Relaxed structures: Co2Cu

Films of Co2Cu with (11-20) faces were cut to different thicknesses. Each has the bulk's composition, and bare surfaces. Indices refer to the conventional cell of the ordered crystal (P-3m1). On the cubic axes of the simpler crystal in which Co and Cu aren't told apart, (11-20) is of the type {110}. The in-plane lattice was held at the bulk's, and all atoms relaxed.

The (11-20) surface of Co2Cu (P-3m1), 3.7 Å film, spin-polarized, relaxed in PBEsol (VASP):
9
Lattice="6.1081 0 0 0 4.2687 0 0 0 15.4645" pbc="T T F"
Cu 0 2.134 6.513
Co 2.098 0.695 6.624
Co 4.01 3.574 6.624
Cu 0 0 7.732
Co 4.037 1.408 7.732
Co 2.071 2.861 7.732
Co 2.098 0.695 8.841
Co 4.01 3.574 8.841
Cu 0 2.134 8.952

The (11-20) surface of Co2Cu (P-3m1), 4.9 Å film, spin-polarized, relaxed in PBEsol (VASP):
12
Lattice="6.1081 0 0 0 4.2687 0 0 0 16.6968" pbc="T T F"
Cu 0 2.134 6.527
Co 2.094 0.693 6.659
Co 4.014 3.576 6.659
Cu 0 0 7.673
Co 4.031 1.425 7.689
Co 2.077 2.844 7.689
Co 2.077 0.71 9.008
Cu 0 2.134 9.024
Co 4.031 3.559 9.008
Co 4.014 1.441 10.038
Co 2.094 2.828 10.038
Cu 0 0 10.169

The (11-20) surface of Co2Cu (P-3m1), 6.2 Å film, spin-polarized, relaxed in PBEsol (VASP):
15
Lattice="6.1081 0 0 0 4.2687 0 0 0 17.9291" pbc="T T F"
Cu 0 2.134 6.512
Co 2.101 0.705 6.641
Co 4.007 3.564 6.641
Cu 0 0 7.678
Co 4.025 1.42 7.704
Co 2.083 2.848 7.704
Co 2.091 0.709 8.965
Cu 0 2.134 8.965
Co 4.017 3.56 8.965
Co 4.025 1.42 10.225
Co 2.083 2.848 10.225
Cu 0 0 10.251
Co 2.101 0.705 11.288
Co 4.007 3.564 11.288
Cu 0 2.134 11.417
